Relaxed structures: Y2Pt5Si2

In Y2Pt5Si2, every Y atom was replaced by La, Dy or Lu. Each began in the structure of Y2Pt5Si2, and the atoms and the lattice relaxed within its symmetry.

Y2Pt5Si2 (P4/mmm), relaxed in rev-vdW-DF2 (VASP):
{"group": "P4/mmm", "cell": {"a": 4.155, "c": 8.944}, "sites": [["Pt", "1c", 0.5, 0.5, 0], ["Pt", "4i", 0, 0.5, 0.2333], ["Si", "2h", 0.5, 0.5, 0.37], ["Y", "1a", 0, 0, 0], ["Y", "1b", 0, 0, 0.5]]}

Y2Pt5Si2 (P4/mmm), relaxed in vdW-DF3-opt2 (Quantum ESPRESSO):
{"group": "P4/mmm", "cell": {"a": 4.148, "c": 8.934}, "sites": [["Pt", "1c", 0.5, 0.5, 0], ["Pt", "4i", 0, 0.5, 0.2333], ["Si", "2h", 0.5, 0.5, 0.3697], ["Y", "1a", 0, 0, 0], ["Y", "1b", 0, 0, 0.5]]}

Y2Pt5Si2 (P4/mmm), relaxed in HSE06 (our DFT code):
{"group": "P4/mmm", "cell": {"a": 4.142, "c": 8.933}, "sites": [["Pt", "1c", 0.5, 0.5, 0], ["Pt", "4i", 0, 0.5, 0.2336], ["Si", "2h", 0.5, 0.5, 0.3688], ["Y", "1a", 0, 0, 0], ["Y", "1b", 0, 0, 0.5]]}

Y2Pt5Si2 (P4/mmm), relaxed in HSEsol (our DFT code):
{"group": "P4/mmm", "cell": {"a": 4.105, "c": 8.888}, "sites": [["Pt", "1c", 0.5, 0.5, 0], ["Pt", "4i", 0, 0.5, 0.2326], ["Si", "2h", 0.5, 0.5, 0.369], ["Y", "1a", 0, 0, 0], ["Y", "1b", 0, 0, 0.5]]}

La2Pt5Si2 (P4/mmm), relaxed in vdW-DF3-opt2 (Quantum ESPRESSO):
{"group": "P4/mmm", "cell": {"a": 4.335, "c": 8.885}, "sites": [["La", "1a", 0, 0, 0], ["La", "1b", 0, 0, 0.5], ["Pt", "1c", 0.5, 0.5, 0], ["Pt", "4i", 0, 0.5, 0.2367], ["Si", "2h", 0.5, 0.5, 0.3599]]}

La2Pt5Si2 (P4/mmm), relaxed in r2SCAN (our DFT code):
{"group": "P4/mmm", "cell": {"a": 4.354, "c": 8.879}, "sites": [["La", "1a", 0, 0, 0], ["La", "1b", 0, 0, 0.5], ["Pt", "1c", 0.5, 0.5, 0], ["Pt", "4i", 0, 0.5, 0.2374], ["Si", "2h", 0.5, 0.5, 0.3567]]}

La2Pt5Si2 (P4/mmm), relaxed in HSEsol (our DFT code):
{"group": "P4/mmm", "cell": {"a": 4.282, "c": 8.861}, "sites": [["La", "1a", 0, 0, 0], ["La", "1b", 0, 0, 0.5], ["Pt", "1c", 0.5, 0.5, 0], ["Pt", "4i", 0, 0.5, 0.235], ["Si", "2h", 0.5, 0.5, 0.3589]]}

Dy2Pt5Si2 (P4/mmm), spin-polarized, relaxed in r2SCAN (our DFT code):
{"group": "P4/mmm", "cell": {"a": 4.159, "c": 8.968}, "sites": [["Dy", "1a", 0, 0, 0], ["Dy", "1b", 0, 0, 0.5], ["Pt", "1c", 0.5, 0.5, 0], ["Pt", "4i", 0, 0.5, 0.234], ["Si", "2h", 0.5, 0.5, 0.3677]]}

Lu2Pt5Si2 (P4/mmm), relaxed in rev-vdW-DF2 (VASP):
{"group": "P4/mmm", "cell": {"a": 4.116, "c": 8.895}, "sites": [["Lu", "1a", 0, 0, 0], ["Lu", "1b", 0, 0, 0.5], ["Pt", "1c", 0.5, 0.5, 0], ["Pt", "4i", 0, 0.5, 0.2325], ["Si", "2h", 0.5, 0.5, 0.3715]]}

Lu2Pt5Si2 (P4/mmm), relaxed in r2SCAN (our DFT code):
{"group": "P4/mmm", "cell": {"a": 4.107, "c": 8.89}, "sites": [["Lu", "1a", 0, 0, 0], ["Lu", "1b", 0, 0, 0.5], ["Pt", "1c", 0.5, 0.5, 0], ["Pt", "4i", 0, 0.5, 0.2331], ["Si", "2h", 0.5, 0.5, 0.3708]]}

Lu2Pt5Si2 (P4/mmm), relaxed in HSE06 (our DFT code):
{"group": "P4/mmm", "cell": {"a": 4.11, "c": 8.881}, "sites": [["Lu", "1a", 0, 0, 0], ["Lu", "1b", 0, 0, 0.5], ["Pt", "1c", 0.5, 0.5, 0], ["Pt", "4i", 0, 0.5, 0.2331], ["Si", "2h", 0.5, 0.5, 0.3701]]}

Lu2Pt5Si2 (P4/mmm), relaxed in HSEsol (our DFT code):
{"group": "P4/mmm", "cell": {"a": 4.07, "c": 8.84}, "sites": [["Lu", "1a", 0, 0, 0], ["Lu", "1b", 0, 0, 0.5], ["Pt", "1c", 0.5, 0.5, 0], ["Pt", "4i", 0, 0.5, 0.232], ["Si", "2h", 0.5, 0.5, 0.3705]]}

La2Pt5Si2 (P4/mmm), held on the lattice of Y2Pt5Si2, relaxed in PBEsol (our DFT code):
{"group": "P4/mmm", "cell": {"a": 4.115, "c": 8.927}, "sites": [["La", "1a", 0, 0, 0], ["La", "1b", 0, 0, 0.5], ["Pt", "1c", 0.5, 0.5, 0], ["Pt", "4i", 0, 0.5, 0.2336], ["Si", "2h", 0.5, 0.5, 0.3693]]}

La2Pt5Si2 (P4/mmm), held on the lattice of Y2Pt5Si2, relaxed in r2SCAN (our DFT code):
{"group": "P4/mmm", "cell": {"a": 4.153, "c": 8.943}, "sites": [["La", "1a", 0, 0, 0], ["La", "1b", 0, 0, 0.5], ["Pt", "1c", 0.5, 0.5, 0], ["Pt", "4i", 0, 0.5, 0.2354], ["Si", "2h", 0.5, 0.5, 0.3678]]}

La2Pt5Si2 (P4/mmm), held on the lattice of Y2Pt5Si2, relaxed in HSEsol (our DFT code):
{"group": "P4/mmm", "cell": {"a": 4.105, "c": 8.887}, "sites": [["La", "1a", 0, 0, 0], ["La", "1b", 0, 0, 0.5], ["Pt", "1c", 0.5, 0.5, 0], ["Pt", "4i", 0, 0.5, 0.2336], ["Si", "2h", 0.5, 0.5, 0.3682]]}
